Relaxed structures: PdPt3SiGe3

Biaxial strain was applied to PdPt3SiGe3 in the (001) plane. Positive strain is tensile. Indices refer to the conventional cell of the ordered crystal (Pm). The atoms and the rest of the lattice relaxed, so that the only stress is the imposed one.

PdPt3SiGe3 (Pm), relaxed in r2SCAN (VASP):
{"group": "Pm", "cell": {"a": 5.737, "b": 3.658, "c": 6.117, "beta": 90.17}, "sites": [["Ge", "1a", 0.1831, 0, 0.5861], ["Ge", "1a", 0.6881, 0, 0.9159], ["Ge", "1b", 0.8125, 0.5, 0.4145], ["Pd", "1b", 0.4989, 0.5, 0.696], ["Pt", "1a", 0.0062, 0, 0.19], ["Pt", "1a", 0.4911, 0, 0.2984], ["Pt", "1b", 0.0081, 0.5, 0.8133], ["Si", "1b", 0.3119, 0.5, 0.086]]}

PdPt3SiGe3 (Pm), -0.5% biaxial strain in the (001) plane, relaxed in r2SCAN (VASP):
{"group": "Pm", "cell": {"a": 5.708, "b": 3.64, "c": 6.15, "beta": 90.13}, "sites": [["Ge", "1a", 0.1832, 0, 0.5852], ["Ge", "1a", 0.6875, 0, 0.9168], ["Ge", "1b", 0.8126, 0.5, 0.4153], ["Pd", "1b", 0.499, 0.5, 0.6961], ["Pt", "1a", 0.0064, 0, 0.1896], ["Pt", "1a", 0.4918, 0, 0.2986], ["Pt", "1b", 0.0077, 0.5, 0.8132], ["Si", "1b", 0.3119, 0.5, 0.0851]]}

PdPt3SiGe3 (Pm), -0.5% biaxial strain in the (001) plane, relaxed in PBEsol (VASP):
{"group": "Pm", "cell": {"a": 5.669, "b": 3.636, "c": 6.101, "beta": 90.15}, "sites": [["Ge", "1a", 0.1822, 0, 0.5871], ["Ge", "1a", 0.6846, 0, 0.9147], ["Ge", "1b", 0.8145, 0.5, 0.4144], ["Pd", "1b", 0.4958, 0.5, 0.6934], ["Pt", "1a", 0.0092, 0, 0.1875], ["Pt", "1a", 0.4953, 0, 0.3015], ["Pt", "1b", 0.0044, 0.5, 0.8151], ["Si", "1b", 0.314, 0.5, 0.0863]]}

PdPt3SiGe3 (Pm), -1% biaxial strain in the (001) plane, relaxed in r2SCAN (VASP):
{"group": "Pm", "cell": {"a": 5.679, "b": 3.622, "c": 6.185, "beta": 90.1}, "sites": [["Ge", "1a", 0.1832, 0, 0.5843], ["Ge", "1a", 0.6867, 0, 0.918], ["Ge", "1b", 0.8129, 0.5, 0.4162], ["Pd", "1b", 0.4991, 0.5, 0.696], ["Pt", "1a", 0.0065, 0, 0.1893], ["Pt", "1a", 0.4923, 0, 0.2988], ["Pt", "1b", 0.0074, 0.5, 0.8132], ["Si", "1b", 0.312, 0.5, 0.0842]]}

PdPt3SiGe3 (Pm), -1% biaxial strain in the (001) plane, relaxed in PBEsol (VASP):
{"group": "Pm", "cell": {"a": 5.64, "b": 3.617, "c": 6.137, "beta": 90.11}, "sites": [["Ge", "1a", 0.1822, 0, 0.586], ["Ge", "1a", 0.6838, 0, 0.9159], ["Ge", "1b", 0.8148, 0.5, 0.4154], ["Pd", "1b", 0.496, 0.5, 0.6934], ["Pt", "1a", 0.0092, 0, 0.1872], ["Pt", "1a", 0.4956, 0, 0.3017], ["Pt", "1b", 0.0042, 0.5, 0.8151], ["Si", "1b", 0.3141, 0.5, 0.0853]]}

PdPt3SiGe3 (Pm), -1.5% biaxial strain in the (001) plane, relaxed in r2SCAN (VASP):
{"group": "Pm", "cell": {"a": 5.65, "b": 3.604, "c": 6.221, "beta": 90.06}, "sites": [["Ge", "1a", 0.1832, 0, 0.5834], ["Ge", "1a", 0.6858, 0, 0.9192], ["Ge", "1b", 0.8132, 0.5, 0.4171], ["Pd", "1b", 0.4993, 0.5, 0.696], ["Pt", "1a", 0.0065, 0, 0.189], ["Pt", "1a", 0.4928, 0, 0.299], ["Pt", "1b", 0.0072, 0.5, 0.8131], ["Si", "1b", 0.312, 0.5, 0.0832]]}

PdPt3SiGe3 (Pm), -1.5% biaxial strain in the (001) plane, relaxed in PBEsol (VASP):
{"group": "Pm", "cell": {"a": 5.612, "b": 3.599, "c": 6.175, "beta": 90.07}, "sites": [["Ge", "1a", 0.1822, 0, 0.5851], ["Ge", "1a", 0.683, 0, 0.9171], ["Ge", "1b", 0.8151, 0.5, 0.4164], ["Pd", "1b", 0.4964, 0.5, 0.6934], ["Pt", "1a", 0.009, 0, 0.1869], ["Pt", "1a", 0.4959, 0, 0.3018], ["Pt", "1b", 0.0042, 0.5, 0.8151], ["Si", "1b", 0.3142, 0.5, 0.0843]]}

PdPt3SiGe3 (Pm), -1.5% biaxial strain in the (001) plane, other dimensions held, relaxed in r2SCAN (VASP):
{"group": "Pm", "cell": {"a": 5.65, "b": 3.604, "c": 6.117, "beta": 90.17}, "sites": [["Ge", "1a", 0.1817, 0, 0.5844], ["Ge", "1a", 0.6846, 0, 0.9175], ["Ge", "1b", 0.8146, 0.5, 0.4165], ["Pd", "1b", 0.4968, 0.5, 0.6948], ["Pt", "1a", 0.0083, 0, 0.1885], ["Pt", "1a", 0.4947, 0, 0.3008], ["Pt", "1b", 0.0051, 0.5, 0.8137], ["Si", "1b", 0.3142, 0.5, 0.084]]}

PdPt3SiGe3 (Pm), -1.5% biaxial strain in the (001) plane, other dimensions held, relaxed in PBEsol (VASP):
{"group": "Pm", "cell": {"a": 5.612, "b": 3.599, "c": 6.066, "beta": 90.18}, "sites": [["Ge", "1a", 0.1807, 0, 0.5864], ["Ge", "1a", 0.6819, 0, 0.9153], ["Ge", "1b", 0.8165, 0.5, 0.4154], ["Pd", "1b", 0.4939, 0.5, 0.6922], ["Pt", "1a", 0.0109, 0, 0.1864], ["Pt", "1a", 0.4978, 0, 0.3035], ["Pt", "1b", 0.002, 0.5, 0.8157], ["Si", "1b", 0.3163, 0.5, 0.0852]]}
